Crystal record: Ta3NbGa4 (Cm)

This crystal was built from NbB (Cmcm) by replacing B by Ga, then replacing 75% of the Nb by Ta in an ordered pattern.

We optimised the atoms and lattice with plane-wave r2SCAN, keeping the symmetry. For comparison we relaxed it with PBEsol and the machine-learned potential PET-MAD-S 1.6.

Computing times, on virtual CPUs of a shared AMD EPYC server
Method | k-points | One run
r2SCAN | 7×7×7 | 1.9 min on 1 CPU
PBEsol | 7×7×7 | 82 s on 1 CPU
r2SCAN+SOC | 7×7×7 | 2.6 min on 2 CPUs
PET-MAD-S 1.6 | n/a | under 1 s on 1 CPU
One run is the wall time to compute the 8-atom cell from scratch, at fixed geometry with those k-points, plus any analysis of its bands, orbitals and charges, which differs between methods.

The density of states is a broadened average over interpolated bands, and can be 20% or more from the value at the Fermi level itself.

The crystal is monoclinic (Cm). Its primitive cell in fractional coordinates:
a, b, c = 5.128, 5.128, 5.253 Å; α, β, γ = 103.24°, 76.76°, 86.55°
Ga 0.3363 0.9137 0.1557
Ga 0.8363 0.4137 0.1563
Ga 0.6638 0.0864 0.8439
Ga 0.1636 0.5862 0.8439
Ta 0.2038 0.0462 0.684
Ta 0.7966 0.9534 0.3149
Ta 0.2966 0.4534 0.3149
Nb 0.7031 0.5469 0.6864

At 0 K, r2SCAN finds no imaginary vibration at the zone centre.

Property | Method and value
Formation energy (eV/atom) | r2SCAN gives −0.307, PBEsol gives −0.283, PET-MAD-S 1.6 gives −0.293
Volume per atom (Å³) | r2SCAN gives 16.24, PBEsol gives 16.01, PET-MAD-S 1.6 gives 16.36
Bulk modulus (GPa) | PBEsol gives 182, PET-MAD-S 1.6 gives 157
Density of states within 0.4 eV of E_F (states/eV per atom) | r2SCAN gives 0.26, PBEsol gives 0.28
Shear modulus (GPa) | PBEsol gives 80, PET-MAD-S 1.6 gives 67
Debye temperature from elasticity (K) | PBEsol gives 342, PET-MAD-S 1.6 gives 314

It has no band gap in r2SCAN, and the states at the Fermi level are mainly Ta d and Nb d.